Crystal record: Co2NiCu2Al5 (Cm)

Co2NiCu2Al5 was derived from Ru2NiCu2Al5 (Cm; itself made from AlCu by substitution) by replacing Ru by Co.

Method
The geometry is from r2SCAN (our DFT code, 500 eV cutoff) under symmetry constraints. Values from the hybrid HSE06 (our DFT code) and PBEsol (our DFT code) follow a separate relaxation.

Computing times, on virtual CPUs of a shared AMD EPYC server
Method | k-points | One run
r2SCAN (our DFT code) | 8×8×8 | 4.2 min on 1 CPU
PBEsol (our DFT code) | 8×8×8 | 2.1 min on 1 CPU
MS-B86bl (VASP) | 8×8×8 | not given
r2SCAN+rVV10 (our DFT code) | 8×8×8 | 2 min on 1 CPU
HSE06 (our DFT code) | 8×8×8 | 2.3 min on 8 CPUs
One run is the wall time to compute the 10-atom cell from scratch, at fixed geometry with those k-points, plus any analysis of its bands, orbitals and charges, which differs between methods.

The properties listed below are for a state with no moment on Co or Ni. HSE06 tends to make a metal's bands too wide and its moments too large, so a GGA is often nearer to measurement. The density of states is a broadened average over interpolated bands, and can be 20% or more from the value at the Fermi level itself.

Structure
The crystal is monoclinic (Cm). Its primitive cell in JSON:
{"lattice_angstrom": [[0.0, -4.0075, 0.0], [-5.8425, 2.0037, -0.0921], [-2.0936, 2.0037, -5.579]], "species": ["Al", "Al", "Al", "Al", "Al", "Ni", "Cu", "Cu", "Co", "Co"], "fractional": [[0.4986, 0.4895, 0.5078], [0.1565, 0.4571, 0.8559], [0.8335, 0.5226, 0.1444], [0.367, 0.9989, 0.735], [0.643, 0.0225, 0.2635], [0.7435, 0.7714, 0.7157], [0.9979, 0.9955, 0.0004], [0.0996, 0.7585, 0.4408], [0.2558, 0.2339, 0.2777], [0.9045, 0.2502, 0.5589]]}

Stability
At 0 K, the machine-learned potential SevenNet-l3i5 finds no imaginary vibration in a supercell of 80 atoms.

Properties
Property | r2SCAN | HSE06 | PBEsol
Formation energy (eV/atom) | −0.351 | −0.282 | −0.398
Volume per atom (Å³) | 12.99 | 13.13 | 12.91
Density of states at E_F (states/eV per atom) | 0.51 | 0.32 | 0.54

It has no band gap in r2SCAN, and the states at the Fermi level are mainly Co d and Al p. It has none in HSE06 either.